Computed properties of ScV3O4Br4 (Fmm2)

This crystal was derived from ScOBr (Pmmn) by replacing 75% of the Sc by V in an ordered pattern.

r2SCAN+D3(BJ): meta-GGA DFT (our DFT code), gave the structure
HSE06+D3(BJ): hybrid DFT (VASP), at the r2SCAN+D3(BJ) geometry

Computing times, on virtual CPUs of a shared AMD EPYC server
Method | k-points | One run
r2SCAN+D3(BJ) (our DFT code) | 6×6×6 | 3.8 min on 1 CPU
r2SCAN+D3(BJ)-ATM (our DFT code) | 6×6×6 | 3.7 min on 1 CPU
HISS (our DFT code) | 3×3×3 | 1.9 min on 2 CPUs
HSE06+D3(BJ) (VASP) | 3×3×3 | not given
One run is the wall time to compute the 12-atom cell from scratch, at fixed geometry with those k-points, plus any analysis of its bands, orbitals and charges, which differs between methods.

The formation energy's elemental references include the Br2 molecule. Bulk ScV3O4Br4 was computed with parallel spins. At its relaxed geometry under rVV10, the lower of two antiparallel starts ends within 15 meV per magnetic atom, so the true order is left open.

Orthorhombic, Fmm2 (No. 42), with a = 6.896 Å, b = 7.593 Å, c = 16.943 Å
O 8d (0.248, 0, 0.4795), 8c (0, 0.258, 0.0176)
V 8b (1/4, 1/4, 0.4462), 4a (0, 0, 0.5536)
Sc 4a (0, 0, 0.0521)
Br 8d (0.257, 0, 0.1660), 8c (0, 0.251, 0.3379)

Property | Method and value
Band gap (eV) | r2SCAN+D3(BJ) gives 0.30, HSE06+D3(BJ) gives 2.44
Formation energy (eV/atom) | r2SCAN+D3(BJ) gives −2.332
Spin moment per atom (μB) | r2SCAN+D3(BJ) gives 0.50, HSE06+D3(BJ) gives 0.50
Volume per atom (Å³) | r2SCAN+D3(BJ) gives 18.48

In r2SCAN+D3(BJ) the valence edge is mainly V d; the conduction edge is mainly V d. The hybrid HISS in our DFT code disagrees on the band gap, giving 3.43 eV. PBEsol+DMFT in the program w2dynamics has no result, as its self-consistent loop didn't settle.

At 0 K, r2SCAN+D3(BJ) finds it unstable, with imaginary vibration at the zone centre (down to 207i cm⁻¹), though rVV10 in our DFT code finds no imaginary vibration at the zone centre. Its r2SCAN+D3(BJ) energy of mixing from ScOBr and VOBr in the Pmmn structure is +6 meV/atom.